Relaxed structures: Hf2Nb2Zn

Films of Hf2Nb2Zn with (110) faces were cut to different thicknesses. Each has the bulk's composition, and bare surfaces. Indices refer to the conventional cell of the ordered crystal (I4/mmm). The in-plane lattice was held at the bulk's, and all atoms relaxed.

Hf2Nb2Zn (I4/mmm), relaxed in optPBE-vdW (VASP):
{"group": "I4/mmm", "cell": {"a": 3.367, "c": 16.786}, "sites": [["Hf", "4e", 0, 0, 0.4001], ["Nb", "4e", 0, 0, 0.2051], ["Zn", "2a", 0, 0, 0]]}

The (110) surface of Hf2Nb2Zn (I4/mmm), 4.7 Å film, relaxed in r2SCAN (VASP):
10
Lattice="4.7344 0 0 -2.3672 8.3386 0 0 0 15.3487" pbc="T T F"
Zn 2.367 0 6.466
Hf 0 1.665 6.612
Nb 2.367 3.451 6.589
Nb 0 4.887 6.589
Hf 2.367 6.674 6.612
Hf 2.367 1.665 8.737
Hf 0 6.674 8.737
Nb 0 3.451 8.76
Nb 2.367 4.887 8.76
Zn 0 0 8.882

The (110) surface of Hf2Nb2Zn (I4/mmm), 4.7 Å film, relaxed in PBEsol (VASP):
10
Lattice="4.6961 0 0 -2.3481 8.2514 0 0 0 15.3487" pbc="T T F"
Zn 2.348 0 6.467
Hf 0 1.648 6.611
Nb 2.348 3.409 6.598
Nb 0 4.842 6.598
Hf 2.348 6.604 6.611
Hf 2.348 1.648 8.737
Hf 0 6.604 8.737
Nb 0 3.409 8.751
Nb 2.348 4.842 8.751
Zn 0 0 8.882

The (110) surface of Hf2Nb2Zn (I4/mmm), 4.7 Å film, relaxed in optPBE-vdW (VASP):
10
Lattice="4.7622 0 0 -2.3811 8.3922 0 0 0 15.3487" pbc="T T F"
Zn 2.381 0 6.395
Hf 0 1.683 6.623
Nb 2.381 3.477 6.576
Nb 0 4.915 6.576
Hf 2.381 6.709 6.623
Hf 2.381 1.683 8.726
Hf 0 6.709 8.726
Nb 0 3.477 8.773
Nb 2.381 4.915 8.773
Zn 0 0 8.954

The (110) surface of Hf2Nb2Zn (I4/mmm), 7.0 Å film, relaxed in r2SCAN (VASP):
15
Lattice="4.7344 0 0 -2.3672 8.3386 0 0 0 17.6974" pbc="T T F"
Zn 2.367 0 6.484
Hf 0 1.677 6.557
Nb 2.367 3.485 6.567
Nb 0 4.854 6.567
Hf 2.367 6.662 6.557
Zn 0 0 8.849
Hf 2.367 1.665 8.849
Nb 0 3.376 8.849
Nb 2.367 4.962 8.849
Hf 0 6.673 8.849
Hf 0 1.677 11.14
Nb 2.367 3.485 11.13
Nb 0 4.854 11.13
Hf 2.367 6.662 11.14
Zn 2.367 0 11.213

The (110) surface of Hf2Nb2Zn (I4/mmm), 7.0 Å film, relaxed in PBEsol (VASP):
15
Lattice="4.6961 0 0 -2.3481 8.2514 0 0 0 17.6974" pbc="T T F"
Zn 2.348 0 6.489
Hf 0 1.666 6.563
Nb 2.348 3.442 6.589
Nb 0 4.809 6.589
Hf 2.348 6.585 6.563
Zn 0 0 8.849
Hf 2.348 1.641 8.849
Nb 0 3.339 8.849
Nb 2.348 4.912 8.849
Hf 0 6.611 8.849
Hf 0 1.666 11.135
Nb 2.348 3.442 11.108
Nb 0 4.809 11.108
Hf 2.348 6.585 11.135
Zn 2.348 0 11.208

The (110) surface of Hf2Nb2Zn (I4/mmm), 7.0 Å film, relaxed in optPBE-vdW (VASP):
15
Lattice="4.7622 0 0 -2.3811 8.3922 0 0 0 17.6974" pbc="T T F"
Zn 2.381 0 6.424
Hf 0 1.703 6.541
Hf 2.381 6.689 6.541
Nb 2.381 3.505 6.556
Nb 0 4.887 6.556
Zn 0 0 8.849
Hf 2.381 1.676 8.849
Nb 0 3.401 8.849
Nb 2.381 4.991 8.849
Hf 0 6.716 8.849
Nb 2.381 3.505 11.141
Nb 0 4.887 11.141
Hf 0 1.703 11.156
Hf 2.381 6.689 11.156
Zn 2.381 0 11.273

The (110) surface of Hf2Nb2Zn (I4/mmm), 9.4 Å film, relaxed in optPBE-vdW (VASP):
20
Lattice="4.7622 0 0 -2.3811 8.3922 0 0 0 20.046" pbc="T T F"
Zn 2.381 0 6.349
Hf 0 1.687 6.533
Hf 2.381 6.705 6.533
Nb 2.381 3.506 6.555
Nb 0 4.886 6.555
Hf 2.381 1.672 8.783
Nb 0 3.424 8.846
Nb 2.381 4.969 8.846
Hf 0 6.72 8.783
Zn 0 0 8.894
Zn 2.381 0 11.152
Nb 2.381 3.424 11.2
Nb 0 4.969 11.2
Hf 0 1.672 11.263
Hf 2.381 6.72 11.263
Hf 2.381 1.687 13.513
Nb 0 3.506 13.491
Nb 2.381 4.886 13.491
Hf 0 6.705 13.513
Zn 0 0 13.697
